Crystal record: IrCoCuAl (F-43m)

IrCoCuAl was derived from IrCoNiAl (F-43m; itself made from IrCoAl2 by substitution) by replacing Ni by Cu.

How was it computed?
PBE: plane-wave DFT (VASP), gave the structure
PET-OMat-S: machine-learned potential, relaxed for itself
r2SCAN: meta-GGA DFT (GPAW), at the PBE geometry

Computing times, on virtual CPUs of a shared server
Method | k-points | One run
PBE (VASP) | 10×10×10 | not given
r2SCAN (GPAW) | 10×10×10 | 3.6 min on 2 CPUs
PET-OMat-S | n/a | under 1 s on 1 CPU
One run is the wall time to compute the 4-atom cell from scratch, at fixed geometry with those k-points, plus any analysis of its bands, orbitals and charges, which differs between methods.

The plasma energy is the unscreened one, from the bands' slopes on the Fermi surface, which was sampled on a fine grid of its own, and not on the k-mesh. It is not the plasmon's energy, which is shifted by transitions between bands. Among metals that have been measured, Drude fits to optical data mostly come within 10% of such values for simple and noble metals. They are up to about 40% lower for transition metals and their compounds, and lower still for strongly correlated ones. Spin-orbit coupling can matter with Ir: in tests on metals with 5d elements, it lowered the plasma energy by 5% typically and 17% at most. Bulk IrCoCuAl was computed with parallel spins. At its relaxed geometry under PBE, the lower of two antiparallel starts ends within 15 meV per magnetic atom, so the true order is left open.

Where are the atoms?
The crystal is cubic (F-43m). Its primitive cell in POSCAR format:
IrCoCuAl
1.0
0 2.9391 2.9391
2.9391 0 2.9391
2.9391 2.9391 0
Al Co Cu Ir
1 1 1 1
Direct
0.25 0.25 0.25
0 0 0
0.75 0.75 0.75
0.5 0.5 0.5

What does the calculation predict?
Formation energy (eV/atom): PBE gives −0.260, PET-OMat-S gives −0.269
Spin moment per atom (μB): PBE gives 0.27, r2SCAN gives 0.37
Volume per atom (Å³): PBE gives 12.70, PET-OMat-S gives 12.65
Drude plasma energy (mean over directions), in eV: PBE gives 4.79

It has no band gap in PBE, and the states at the Fermi level are mainly Co d and Ir d.

What is known of its stability?
At 0 K, PBE finds no imaginary vibration at the zone centre.